Ti2IrN (R-3m)

Ti2IrN was modelled from Ti2RhN (R-3m) by replacing Rh by Ir.

Method
r2SCAN: meta-GGA DFT (our DFT code), gave the structure
HSE06: hybrid DFT (our DFT code), relaxed for itself

Computing times, on virtual CPUs of a shared AMD EPYC server
Method | k-points | One run
r2SCAN (our DFT code) | 14×14×14 | 39 s on 1 CPU
r2SCAN+SOC (our DFT code) | 14×14×14 | 3.3 min on 2 CPUs
HISS (our DFT code) | 11×11×11 | 30 s on 6 CPUs
HSE06 (our DFT code) | 11×11×11 | 34 s on 6 CPUs
RPA@r2SCAN (VASP) | n/a | not given
One run is the wall time to compute the 4-atom cell from scratch, at fixed geometry with those k-points, plus any analysis of its bands, orbitals and charges, which differs between methods. The RPA's time for a cell covers about twenty starts of its program, on the primitive cell and several k-meshes, which count as one run.

The plasma energy is the unscreened one, from the bands' slopes on the Fermi surface, which was sampled on a fine grid of its own, and not on the k-mesh. It is not the plasmon's energy, which is shifted by transitions between bands. Among metals that have been measured, Drude fits to optical data mostly come within 10% of such values for simple and noble metals. They are up to about 40% lower for transition metals and their compounds, and lower still for strongly correlated ones. The mean over directions is a root mean square, and can be far from the value in any one direction: here the values in the basal plane and along c differ by a factor of up to 1.9. Spin-orbit coupling can matter with Ir: in tests on metals with 5d elements, it lowered the plasma energy by 5% typically and 17% at most. The resistivity is only the part that phonons cause in a perfect, ordered crystal, by the Boltzmann equation with harmonic phonons and no thermal expansion. In tests, half of 74 compounds measured 1.1 to 2 times r2SCAN's value, or 1.2 to 2.1 times PBEsol's, in part from their defects. A quarter measured more, carbides often several times as much, and a few about a third less than was computed. Spin-orbit coupling is left out, and can matter with Ir: in tests with Ta, W, Re, Ir and Pt, leaving it out put the resistivity 4 to 36% low. The mean over directions is the inverse of the mean conductivity, and is near a polycrystal's value. HSE06 tends to make a metal's bands too wide and its moments too large, so a GGA is often nearer to measurement.

Structure
The crystal is trigonal (R-3m). Its primitive cell in POSCAR format:
Ti2IrN
1.0
-2.922 0 0
1.461 -2.5305 0
1.461 0.8435 6.669
N Ti Ir
1 2 1
Direct
0 0.5 0.5
0.453 0.2265 0.6796
0.547 0.7735 0.3204
0 0 0

Stability
At 0 K, r2SCAN finds no imaginary vibration in a supercell of 500 atoms. The RPA's numerical error is about 5 meV per atom in a crystal with a clear gap and 15 in one without, or at times three times that, so it doesn't resolve smaller differences. In RPA@r2SCAN (VASP), at the r2SCAN geometry, this crystal's formation energy from the elements is −1.204 eV/atom.

Properties
Property | r2SCAN | HSE06
Formation energy (eV/atom) | −1.347 | −1.332
Volume per atom (Å³) | 12.33 | 12.17
Resistivity from phonons at 300 K (mean over directions), in μΩ cm | 27.2 | n/a
Drude plasma energy (mean over directions), in eV | 5.33 | n/a

It has no band gap in r2SCAN, and the states at the Fermi level are mainly Ti d and Ir d. It has none in HISS or HSE06 either.